Crystal record: HfTa3C2P2 (P3m1)

HfTa3C2P2 was modelled from HfTa3C2N2 (P3m1; itself made from TaN by substitution) by replacing N by P.

Method
PBE: plane-wave DFT (VASP), gave the structure
MACE-MPA-0: machine-learned potential, relaxed for itself
r2SCAN+rVV10: meta-GGA DFT (VASP), at the PBE geometry

Computing times, on virtual CPUs of a shared server
Method | k-points | One run
PBE (VASP) | 13×13×3 | 5 min on 1 CPU
r2SCAN+rVV10 (VASP) | 13×13×3 | 4.5 min on 4 CPUs
MACE-MPA-0 | n/a | under 1 s on 1 CPU
One run is the wall time to compute the 8-atom cell from scratch, at fixed geometry with those k-points, plus any analysis of its bands, orbitals and charges, which differs between methods.

The density of states is a broadened average over interpolated bands, and can be 20% or more from the value at the Fermi level itself. The formation energy's elemental references include diamond-cubic C and orthorhombic P.

Structure
The crystal is trigonal (P3m1). Its primitive cell in POSCAR format:
HfTa3C2P2
1.0
0 1.6116 -2.7914
0 1.6116 2.7914
12.6306 0 0
C P Hf Ta
2 2 1 3
Direct
0.6667 0.3333 0.3769
0.6667 0.3333 0.8687
0.3333 0.6667 0.131
0.3333 0.6667 0.6239
0 0 0.9842
0 0 0.2654
0 0 0.4875
0 0 0.7624

Properties
Property | Method and value
Formation energy (eV/atom) | PBE gives −0.516, MACE-MPA-0 gives −0.593
Volume per atom (Å³) | PBE gives 14.21, MACE-MPA-0 gives 13.82
Bulk modulus (GPa) | MACE-MPA-0 gives 228
Density of states at E_F (states/eV per atom) | PBE gives 0.66, r2SCAN+rVV10 gives 0.59

It has no band gap in PBE, and the states at the Fermi level are mainly Ta d and Hf d.

Stability
At 0 K, MACE-MPA-0 finds no imaginary vibration in a supercell of 32 atoms.